KAuS2 (Cmcm)

KAuS2 was modelled from RbAuS2 (Cmcm) by replacing Rb by K.

How was it computed?
Structure relaxed by HSE06 in the program VASP. Also run on that structure: the hybrid DD-r2SCANH (VASP). Relaxed separately: r2SCAN (VASP).

Computing times, on virtual CPUs of a shared Intel Xeon server
Method | k-points | One run
HSE06 (VASP) | 3×3×3 | 6.6 min on 4 CPUs
r2SCAN (VASP) | 5×5×4 | 4.8 min on 1 CPU
DD-r2SCANH (VASP) | 3×3×2 | 3 min on 4 CPUs
One run is the wall time to compute the 8-atom cell from scratch, at fixed geometry with those k-points, plus any analysis of its bands, orbitals and charges, which differs between methods. One run of DD-r2SCANH (VASP) leaves out the run for its permittivity. Semilocal runs correct the energies, forces and stresses of HSE06 (VASP) for a coarse k-mesh, and a single run's time leaves them out.

The DD-r2SCANH k-mesh misses a band edge, which was reached by a step of 0.10 eV along the r2SCAN bands. The formation energy's elemental references include the S8 molecule. DD-r2SCANH is a dielectric-dependent global hybrid on r2SCAN, whose share of exact exchange is 1/ε∞. By the cell's electronic permittivity in PBEsol, 1/ε∞ is 21.3%. The HSE06 k-mesh is coarse, which can put its gap about 0.05 eV off.

Where are the atoms?
The crystal is orthorhombic (Cmcm). Its primitive cell in extended XYZ format, in Å:
8
Lattice="2.7039 -6.8371 0 2.7039 6.8371 0 0 0 6.9579" pbc="T T T"
S 2.704 -1.57 0.022
S 2.704 1.57 6.936
S 2.704 1.57 3.501
S 2.704 -1.57 3.457
K 2.704 -4.362 5.218
K 2.704 4.362 1.739
Au 2.704 -0.025 5.218
Au 2.704 0.025 1.739

What does the calculation predict?
Property | Method and value
Band gap (eV) | HSE06 gives 1.91, r2SCAN gives 1.08, DD-r2SCANH gives 2.52
Formation energy (eV/atom) | HSE06 gives −0.597, r2SCAN gives −0.680
Volume per atom (Å³) | HSE06 gives 32.16, r2SCAN gives 31.55
Harmonic-mean electron mass (m_e) | HSE06 gives 0.529, r2SCAN gives 0.564
Harmonic-mean hole mass (m_e) | HSE06 gives 1.18, r2SCAN gives 1.23

In HSE06 the gap is indirect; the valence edge is mainly S p and Au d. MN12-L in the program VASP has no result, as it failed a test of convergence. The machine-learned potential MACE-MPA-0 has no result, as it relaxes the crystal to another structure.